Relaxed structures: Cs3YF6

In Cs3YF6, one F atom in 18 (site 1 of 3) was replaced by O, Cl or Se. All runs used one cell of 30 atoms, in which the atoms and the lattice relaxed.

Cs3YF6 (P-1), relaxed in PBEsol:
{"group": "P-1", "cell": {"a": 6.765, "b": 6.813, "c": 6.999, "alpha": 61.42, "beta": 61.11, "gamma": 60.42}, "sites": [["Cs", "1a", 0, 0, 0], ["Cs", "2i", 0.2394, 0.2499, 0.2706], ["F", "2i", 0.2196, 0.6602, 0.3484], ["F", "2i", 0.281, 0.3073, 0.8102], ["F", "2i", 0.3402, 0.7899, 0.6381], ["Y", "1h", 0.5, 0.5, 0.5]]}

O substituting for F (site 1 of 3) in Cs3YF6 (P-1), 1 in 18, spin-polarized, relaxed in PBEsol:
30
Lattice="-0.0299 3.9076 -5.7406 0.1304 -7.8499 -5.8703 -10.2443 -5.7727 -0.0546" pbc="T T T"
F -2.544 -5.004 -10.608
Cs -6.637 -7.87 -10.08
F -0.346 -1.94 -9.636
O -5.285 -5.099 -9.466
Y -3.271 -5.827 -8.738
Y 0.033 -0.036 -8.676
F -8.328 -6.574 -7.972
F -1.357 -6.558 -8.003
F -6.309 -9.817 -7.831
F -2.767 -3.931 -7.803
Cs -10.126 -9.648 -7.431
Cs -6.864 -3.838 -7.355
F -4.461 -6.346 -7.01
F -0.988 -0.715 -6.886
Cs -6.737 -7.777 -5.869
Cs -3.383 -1.968 -5.808
Cs -0.057 3.885 -5.732
F -9.204 -8.908 -4.752
F -5.818 -3.116 -4.682
Cs -10.149 -5.896 -4.274
Cs -3.313 -5.914 -4.279
F -7.205 -5.785 -3.87
F -3.728 0.061 -3.756
F -8.723 -3.161 -3.701
F -1.843 -3.24 -3.713
Y -6.83 -3.878 -2.917
F -4.924 -4.6 -2.154
F -9.806 -7.81 -2.02
Cs -3.458 -1.98 -1.638
F -7.823 -4.605 -1.129

O substituting for F (site 1 of 3) in Cs3YF6 (P-1), 1 in 18, spin-polarized, relaxed in HSE06:
30
Lattice="-0.044 3.9779 -5.8038 0.1393 -7.9825 -5.9287 -10.4431 -5.8549 -0.0646" pbc="T T T"
Cs 0.077 -4.015 -11.718
F -2.503 -5.144 -10.641
Cs -6.776 -7.989 -10.217
F -0.355 -1.923 -9.753
O -5.339 -5.19 -9.592
Y -3.333 -5.964 -8.804
F -1.409 -6.683 -8.076
F -8.51 -6.6 -8.109
F -6.428 -9.988 -7.911
F -2.885 -4.064 -7.832
Cs 0.073 -3.935 -7.456
Cs -7.044 -3.811 -7.453
F -4.434 -6.642 -7.063
F -0.978 -0.763 -6.989
Cs -6.92 -7.867 -5.962
Cs -3.449 -1.99 -5.87
F -9.42 -9.031 -4.812
F -5.95 -3.143 -4.737
Cs -3.357 -6.038 -4.311
Cs -10.371 -5.948 -4.34
F -7.366 -5.808 -3.947
F -3.804 0.082 -3.825
F -1.866 -3.283 -3.722
F -8.854 -3.15 -3.736
Y 0.058 -3.992 -2.974
Y -6.963 -3.909 -2.966
F -5.068 -4.676 -2.196
F -10.02 -7.938 -2.048
Cs -3.542 -1.959 -1.613
F -7.968 -4.666 -1.185

Cl substituting for F (site 1 of 3) in Cs3YF6 (P-1), 1 in 18, relaxed in PBEsol:
30
Lattice="-0.1198 3.9328 -5.5864 0.0976 -7.9253 -5.7333 -10.6054 -5.7755 -0.1866" pbc="T T T"
F -2.528 -5.17 -10.267
Cs -6.932 -8.039 -10.115
Cl -5.705 -5.033 -9.142
Y -3.284 -6.052 -8.451
F -9.057 -7.17 -8.276
F -1.337 -6.781 -7.994
F -6.553 -9.86 -7.64
F -2.852 -4.173 -7.49
Cs -10.467 -9.754 -7.289
F -10.085 -4.437 -7.161
F -1.236 -1.112 -7.054
Cs -7.464 -3.321 -6.949
F -4.186 -6.918 -6.692
Cs -7.105 -7.441 -6.119
Cs -0.041 -7.918 -5.704
Cs -3.471 -2.089 -5.604
F -9.474 -8.688 -4.701
Cs -10.614 -5.968 -4.603
F -0.707 -5.352 -4.488
F -5.789 -3.309 -4.537
Cs -3.504 -6.074 -4.019
F -8.695 -2.72 -3.987
F -7.71 -5.621 -3.925
F -3.974 0.11 -3.814
F -1.675 -2.683 -3.385
Y 0.03 -3.977 -2.969
Y -7.135 -3.79 -2.921
F -5.492 -4.776 -1.86
Cs -3.755 -1.934 -1.43
F -8.448 -4.363 -1.289

Cl substituting for F (site 1 of 3) in Cs3YF6 (P-1), 1 in 18, relaxed in HSE06:
30
Lattice="-0.1263 4.0114 -5.6789 0.0955 -8.0572 -5.8094 -10.771 -5.8769 -0.1885" pbc="T T T"
F -2.534 -5.289 -10.401
Cs -7.081 -8.152 -10.261
Cl -5.769 -5.112 -9.304
Y -3.333 -6.145 -8.583
F -9.232 -7.248 -8.378
F -1.396 -6.896 -8.086
F -6.661 -10.052 -7.764
F -2.911 -4.259 -7.615
Cs -10.649 -9.91 -7.381
F -10.252 -4.5 -7.297
F -1.271 -1.075 -7.155
Cs -7.573 -3.39 -7.075
F -4.251 -7.001 -6.819
Cs -7.235 -7.596 -6.194
Cs -0.035 -8.039 -5.779
Cs -3.537 -2.116 -5.691
F -9.651 -8.853 -4.737
Cs -10.783 -6.052 -4.657
F -5.888 -3.37 -4.592
F -0.702 -5.441 -4.506
Cs -3.563 -6.157 -4.099
F -7.817 -5.689 -3.994
F -8.814 -2.78 -4.04
F -4.013 0.137 -3.868
F -1.701 -2.757 -3.436
Y 0.015 -4.038 -2.992
Y -7.245 -3.856 -2.975
F -5.607 -4.86 -1.91
Cs -3.802 -1.949 -1.449
F -8.564 -4.435 -1.339

Se substituting for F (site 1 of 3) in Cs3YF6 (P-1), 1 in 18, spin-polarized, relaxed in PBEsol:
30
Lattice="-0.3357 3.9456 -5.6843 0.0383 -7.9656 -5.8396 -10.5904 -5.6625 -0.4852" pbc="T T T"
Cs -7.901 -8.004 -10.577
F -2.927 -5.192 -10.423
Se -5.799 -5.376 -9.673
F -0.45 -1.927 -9.644
Y -3.249 -6.112 -8.491
F -9.02 -6.286 -8.318
F -6.996 -9.762 -8.17
F -1.202 -6.387 -7.975
Cs -10.583 -9.494 -7.764
F -3.002 -4.162 -7.572
Cs -7.83 -3.362 -7.596
F -1.276 -0.959 -6.869
F -4.19 -6.985 -6.779
Cs -7.128 -7.433 -6.48
Cs -0.216 -8.012 -5.83
Cs -3.612 -2.095 -5.61
F -9.696 -8.682 -5.127
F -6.344 -2.743 -5.142
Cs -10.657 -5.811 -4.753
F -7.695 -5.52 -4.441
F -9.12 -2.819 -4.315
Cs -3.425 -6.141 -4.054
F -2.044 -3.487 -3.617
F -3.131 -0.108 -3.54
Y -7.301 -3.651 -3.421
Y -0.037 -3.964 -2.92
F -5.422 -4.419 -2.64
F -10.399 -7.735 -2.379
F -8.427 -4.48 -1.751
Cs -3.884 -2.058 -1.501

Se substituting for F (site 1 of 3) in Cs3YF6 (P-1), 1 in 18, spin-polarized, relaxed in HSE06:
30
Lattice="-0.3261 4.028 -5.7927 0.0418 -8.0621 -5.9028 -10.8095 -5.7585 -0.4483" pbc="T T T"
Cs -8.051 -8.084 -10.699
F -2.844 -5.29 -10.546
Se -5.906 -5.414 -9.799
F -0.437 -1.917 -9.759
Y -3.303 -6.168 -8.622
F -9.24 -6.357 -8.377
F -7.177 -9.873 -8.283
F -1.275 -6.479 -8.03
Cs -10.81 -9.639 -7.825
F -3.08 -4.204 -7.712
Cs -7.985 -3.384 -7.676
F -1.309 -0.907 -6.991
F -4.27 -7.026 -6.9
Cs -7.296 -7.536 -6.527
Cs -0.188 -8.1 -5.896
Cs -3.676 -2.118 -5.689
F -6.453 -2.805 -5.178
F -9.922 -8.851 -5.128
Cs -10.877 -5.885 -4.777
F -7.833 -5.576 -4.462
F -9.266 -2.882 -4.364
Cs -3.501 -6.201 -4.112
F -2.046 -3.54 -3.667
F -3.23 -0.084 -3.594
Y -7.437 -3.692 -3.45
Y -0.043 -4.021 -2.939
F -5.543 -4.438 -2.663
F -10.627 -7.867 -2.38
F -8.553 -4.525 -1.762
Cs -3.883 -2.084 -1.508
